Relaxed structures: InBN2

A uniaxial stress strained InBN2 along [010]. Positive strain is tensile. Indices refer to the conventional cell of the ordered crystal (Cm). The atoms and the rest of the lattice relaxed, so that the only stress is the imposed one.

InBN2 (Cm), +1% uniaxial strain along [010], relaxed in r2SCAN (VASP):
{"group": "Cm", "cell": {"a": 12.955, "b": 2.805, "c": 5.306, "beta": 108.6}, "sites": [["B", "2a", 0.0101, 0.5, 0.5355], ["B", "2a", 0.2579, 0, 0.5723], ["In", "2a", 0.2063, 0.5, 0.0266], ["In", "2a", 0.4488, 0.5, 0.9876], ["N", "2a", 0.0368, 0.5, 0.8262], ["N", "2a", 0.2444, 0.5, 0.4446], ["N", "2a", 0.298, 0, 0.8676], ["N", "2a", 0.4978, 0.5, 0.4062]]}

InBN2 (Cm), +1% uniaxial strain along [010], relaxed in PBEsol (VASP):
{"group": "Cm", "cell": {"a": 12.883, "b": 2.798, "c": 5.306, "beta": 108.49}, "sites": [["B", "2a", 0.0102, 0.5, 0.5343], ["B", "2a", 0.2575, 0, 0.5713], ["In", "2a", 0.2062, 0.5, 0.0278], ["In", "2a", 0.4491, 0.5, 0.989], ["N", "2a", 0.0367, 0.5, 0.8255], ["N", "2a", 0.2442, 0.5, 0.4449], ["N", "2a", 0.298, 0, 0.8672], ["N", "2a", 0.4982, 0.5, 0.4066]]}

InBN2 (Cm), +1% uniaxial strain along [010], relaxed in LDA (CP2K):
{"group": "Cm", "cell": {"a": 12.803, "b": 2.786, "c": 5.281, "beta": 108.42}, "sites": [["B", "2a", 0.0104, 0.5, 0.5341], ["B", "2a", 0.2574, 0, 0.5712], ["In", "2a", 0.2061, 0.5, 0.0285], ["In", "2a", 0.449, 0.5, 0.9894], ["N", "2a", 0.0365, 0.5, 0.8248], ["N", "2a", 0.2443, 0.5, 0.4453], ["N", "2a", 0.2978, 0, 0.8666], ["N", "2a", 0.4986, 0.5, 0.4068]]}

InBN2 (Cm), +2% uniaxial strain along [010], relaxed in r2SCAN (VASP):
{"group": "Cm", "cell": {"a": 12.928, "b": 2.832, "c": 5.301, "beta": 108.79}, "sites": [["B", "2a", 0.01, 0.5, 0.5348], ["B", "2a", 0.2575, 0, 0.5729], ["In", "2a", 0.2068, 0.5, 0.0271], ["In", "2a", 0.4492, 0.5, 0.9863], ["N", "2a", 0.0364, 0.5, 0.8256], ["N", "2a", 0.2443, 0.5, 0.4456], ["N", "2a", 0.2978, 0, 0.8684], ["N", "2a", 0.498, 0.5, 0.4059]]}

InBN2 (Cm), +2% uniaxial strain along [010], relaxed in PBEsol (VASP):
{"group": "Cm", "cell": {"a": 12.852, "b": 2.826, "c": 5.301, "beta": 108.69}, "sites": [["B", "2a", 0.2429, 0.5, 0.4282], ["B", "2a", 0.4898, 0, 0.4665], ["In", "2a", 0.0506, 0, 0.0123], ["In", "2a", 0.2932, 0, 0.9716], ["N", "2a", 0.0015, 0, 0.5937], ["N", "2a", 0.2023, 0.5, 0.1319], ["N", "2a", 0.2559, 0, 0.554], ["N", "2a", 0.4637, 0, 0.1751]]}

InBN2 (Cm), +2% uniaxial strain along [010], relaxed in LDA (CP2K):
{"group": "Cm", "cell": {"a": 12.772, "b": 2.813, "c": 5.276, "beta": 108.63}, "sites": [["B", "2a", 0.0103, 0.5, 0.5332], ["B", "2a", 0.257, 0, 0.5717], ["In", "2a", 0.2067, 0.5, 0.029], ["In", "2a", 0.4493, 0.5, 0.9881], ["N", "2a", 0.0361, 0.5, 0.8242], ["N", "2a", 0.2442, 0.5, 0.4464], ["N", "2a", 0.2976, 0, 0.8675], ["N", "2a", 0.4989, 0.5, 0.4065]]}

InBN2 (Cm), +3% uniaxial strain along [010], relaxed in r2SCAN (VASP):
{"group": "Cm", "cell": {"a": 12.901, "b": 2.86, "c": 5.296, "beta": 108.98}, "sites": [["B", "2a", 0.0099, 0.5, 0.5341], ["B", "2a", 0.2572, 0, 0.5736], ["In", "2a", 0.2074, 0.5, 0.0277], ["In", "2a", 0.4495, 0.5, 0.985], ["N", "2a", 0.036, 0.5, 0.825], ["N", "2a", 0.2443, 0.5, 0.4466], ["N", "2a", 0.2975, 0, 0.8692], ["N", "2a", 0.4982, 0.5, 0.4055]]}

InBN2 (Cm), +3% uniaxial strain along [010], relaxed in PBEsol (VASP):
{"group": "Cm", "cell": {"a": 12.823, "b": 2.853, "c": 5.293, "beta": 108.82}, "sites": [["B", "2a", 0.0101, 0.5, 0.5328], ["B", "2a", 0.2567, 0, 0.5723], ["In", "2a", 0.2073, 0.5, 0.0288], ["In", "2a", 0.4497, 0.5, 0.9865], ["N", "2a", 0.036, 0.5, 0.8244], ["N", "2a", 0.244, 0.5, 0.447], ["N", "2a", 0.2975, 0, 0.8688], ["N", "2a", 0.4986, 0.5, 0.4061]]}

InBN2 (Cm), +3% uniaxial strain along [010], relaxed in LDA (CP2K):
{"group": "Cm", "cell": {"a": 12.74, "b": 2.841, "c": 5.271, "beta": 108.83}, "sites": [["B", "2a", 0.2434, 0.5, 0.4277], ["B", "2a", 0.4897, 0, 0.4676], ["In", "2a", 0.0504, 0, 0.0133], ["In", "2a", 0.2928, 0, 0.9704], ["N", "2a", 0.0009, 0, 0.5938], ["N", "2a", 0.2027, 0.5, 0.1316], ["N", "2a", 0.2559, 0, 0.5526], ["N", "2a", 0.4643, 0, 0.1765]]}

InBN2 (Cm), +3% uniaxial strain along [010], other dimensions held, relaxed in r2SCAN (VASP):
{"group": "Cm", "cell": {"a": 12.981, "b": 2.86, "c": 5.312, "beta": 108.45}, "sites": [["B", "2a", 0.01, 0.5, 0.5353], ["B", "2a", 0.2578, 0, 0.5729], ["In", "2a", 0.2068, 0.5, 0.0265], ["In", "2a", 0.4493, 0.5, 0.9866], ["N", "2a", 0.0364, 0.5, 0.8258], ["N", "2a", 0.2444, 0.5, 0.4456], ["N", "2a", 0.2976, 0, 0.8676], ["N", "2a", 0.4978, 0.5, 0.4064]]}

InBN2 (Cm), +3% uniaxial strain along [010], other dimensions held, relaxed in PBEsol (VASP):
{"group": "Cm", "cell": {"a": 12.915, "b": 2.853, "c": 5.311, "beta": 108.31}, "sites": [["B", "2a", 0.0102, 0.5, 0.5341], ["B", "2a", 0.2574, 0, 0.5716], ["In", "2a", 0.2067, 0.5, 0.0275], ["In", "2a", 0.4495, 0.5, 0.988], ["N", "2a", 0.0363, 0.5, 0.8252], ["N", "2a", 0.2442, 0.5, 0.446], ["N", "2a", 0.2976, 0, 0.8671], ["N", "2a", 0.4982, 0.5, 0.4071]]}

InBN2 (Cm), +3% uniaxial strain along [010], other dimensions held, relaxed in LDA (CP2K):
{"group": "Cm", "cell": {"a": 12.835, "b": 2.841, "c": 5.286, "beta": 108.21}, "sites": [["B", "2a", 0.2427, 0.5, 0.4285], ["B", "2a", 0.4897, 0, 0.4662], ["In", "2a", 0.0506, 0, 0.0115], ["In", "2a", 0.2935, 0, 0.9719], ["N", "2a", 0.0014, 0, 0.5927], ["N", "2a", 0.2026, 0.5, 0.1334], ["N", "2a", 0.2557, 0, 0.5537], ["N", "2a", 0.4638, 0, 0.1754]]}
